Relaxed structures: PdIn6

In PdIn6, one In atom in 24 (site 1 of 3) was replaced by Ga or Sn. All runs used one cell of 28 atoms, in which the atoms and the lattice relaxed.

PdIn6 (P4/mmm), relaxed in HSE06:
{"group": "P4/mmm", "cell": {"a": 4.565, "c": 8.338}, "sites": [["In", "1b", 0, 0, 0.5], ["In", "1d", 0.5, 0.5, 0.5], ["In", "4i", 0, 0.5, 0.194], ["Pd", "1a", 0, 0, 0]]}

Ga substituting for In (site 1 of 3) in PdIn6 (P4/mmm), 1 in 24, relaxed in r2SCAN:
{"group": "I4/mmm", "cell": {"a": 9.033, "c": 16.647}, "sites": [["Ga", "2a", 0, 0, 0], ["In", "2b", 0, 0, 0.5], ["In", "4c", 0, 0.5, 0], ["In", "8h", 0.2426, 0.2426, 0], ["In", "16n", 0, 0.249, 0.1513], ["In", "16n", 0, 0.2498, 0.3478], ["Pd", "4d", 0, 0.5, 0.25], ["Pd", "4e", 0, 0, 0.2495]]}

Ga substituting for In (site 1 of 3) in PdIn6 (P4/mmm), 1 in 24, relaxed in PBEsol:
{"group": "I4/mmm", "cell": {"a": 9.012, "c": 16.339}, "sites": [["Ga", "2a", 0, 0, 0], ["In", "2b", 0, 0, 0.5], ["In", "4c", 0, 0.5, 0], ["In", "8h", 0.2433, 0.2433, 0], ["In", "16n", 0, 0.2486, 0.1508], ["In", "16n", 0, 0.2501, 0.3486], ["Pd", "4d", 0, 0.5, 0.25], ["Pd", "4e", 0, 0, 0.2503]]}

Ga substituting for In (site 1 of 3) in PdIn6 (P4/mmm), 1 in 24, relaxed in HSE06:
{"group": "I4/mmm", "cell": {"a": 9.114, "c": 16.547}, "sites": [["Ga", "2a", 0, 0, 0], ["In", "2b", 0, 0, 0.5], ["In", "4c", 0, 0.5, 0], ["In", "8h", 0.2437, 0.2437, 0], ["In", "16n", 0, 0.2487, 0.1515], ["In", "16n", 0, 0.2501, 0.3474], ["Pd", "4d", 0, 0.5, 0.25], ["Pd", "4e", 0, 0, 0.2498]]}

Sn substituting for In (site 1 of 3) in PdIn6 (P4/mmm), 1 in 24, relaxed in r2SCAN:
{"group": "I4/mmm", "cell": {"a": 9.009, "c": 16.937}, "sites": [["In", "2b", 0, 0, 0.5], ["In", "4c", 0, 0.5, 0], ["In", "8h", 0.2493, 0.2493, 0.5], ["In", "16n", 0, 0.249, 0.1533], ["In", "16n", 0, 0.2506, 0.3473], ["Pd", "4d", 0, 0.5, 0.25], ["Pd", "4e", 0, 0, 0.2514], ["Sn", "2a", 0, 0, 0]]}

Sn substituting for In (site 1 of 3) in PdIn6 (P4/mmm), 1 in 24, relaxed in PBEsol:
{"group": "I4/mmm", "cell": {"a": 9.084, "c": 16.252}, "sites": [["In", "2b", 0, 0, 0.5], ["In", "4c", 0, 0.5, 0], ["In", "8h", 0.249, 0.249, 0.5], ["In", "16n", 0, 0.2496, 0.1514], ["In", "16n", 0, 0.2501, 0.3481], ["Pd", "4d", 0, 0.5, 0.25], ["Pd", "4e", 0, 0, 0.2505], ["Sn", "2a", 0, 0, 0]]}

Sn substituting for In (site 1 of 3) in PdIn6 (P4/mmm), 1 in 24, relaxed in HSE06:
{"group": "I4/mmm", "cell": {"a": 9.06, "c": 16.918}, "sites": [["In", "2b", 0, 0, 0.5], ["In", "4c", 0, 0.5, 0], ["In", "8h", 0.2494, 0.2494, 0.5], ["In", "16n", 0, 0.2494, 0.1533], ["In", "16n", 0, 0.2501, 0.3467], ["Pd", "4d", 0, 0.5, 0.25], ["Pd", "4e", 0, 0, 0.2507], ["Sn", "2a", 0, 0, 0]]}
